Relaxed structures: Bi2FeAlO6

Biaxial strain was applied to Bi2FeAlO6 in the (0001) plane. Positive strain is tensile. Indices refer to the conventional cell of the ordered crystal (R-3). The atoms and the rest of the lattice relaxed, so that the only stress is the imposed one.

Bi2FeAlO6 (R-3), spin-polarized, relaxed in PBE (VASP):
{"group": "R-3", "cell": {"a": 5.581, "c": 13.308}, "sites": [["Al", "3b", 0, 0, 0.5], ["Bi", "6c", 0, 0, 0.2693], ["Fe", "3a", 0, 0, 0], ["O", "18f", 0.0247, 0.5846, 0.2542]]}

Bi2FeAlO6 (R-3), -2% biaxial strain in the (0001) plane, spin-polarized, relaxed in PBE (VASP):
{"group": "R-3", "cell": {"a": 5.469, "c": 13.443}, "sites": [["Al", "3b", 0, 0, 0.5], ["Bi", "6c", 0, 0, 0.2669], ["Fe", "3a", 0, 0, 0], ["O", "18f", 0.0212, 0.4408, 0.2529]]}

Bi2FeAlO6 (R-3), -1% biaxial strain in the (0001) plane, spin-polarized, relaxed in PBE (VASP):
{"group": "R-3", "cell": {"a": 5.525, "c": 13.374}, "sites": [["Al", "3b", 0, 0, 0.5], ["Bi", "6c", 0, 0, 0.2682], ["Fe", "3a", 0, 0, 0], ["O", "18f", 0.0229, 0.5826, 0.2536]]}

Bi2FeAlO6 (R-3), +1% biaxial strain in the (0001) plane, spin-polarized, relaxed in PBE (VASP):
{"group": "R-3", "cell": {"a": 5.637, "c": 13.247}, "sites": [["Al", "3b", 0, 0, 0.5], ["Bi", "6c", 0, 0, 0.2703], ["Fe", "3a", 0, 0, 0], ["O", "18f", 0.0264, 0.5865, 0.2549]]}

Bi2FeAlO6 (R-3), +2% biaxial strain in the (0001) plane, spin-polarized, relaxed in PBE (VASP):
{"group": "R-3", "cell": {"a": 5.692, "c": 13.196}, "sites": [["Al", "3b", 0, 0, 0.5], ["Bi", "6c", 0, 0, 0.2715], ["Fe", "3a", 0, 0, 0], ["O", "18f", 0.0282, 0.5882, 0.2555]]}

Bi2FeAlO6 (R-3), +2% biaxial strain in the (0001) plane, other dimensions held, spin-polarized, relaxed in PBE (VASP):
{"group": "R-3", "cell": {"a": 5.692, "c": 13.308}, "sites": [["Al", "3b", 0, 0, 0.5], ["Bi", "6c", 0, 0, 0.2728], ["Fe", "3a", 0, 0, 0], ["O", "18f", 0.0285, 0.5877, 0.2557]]}
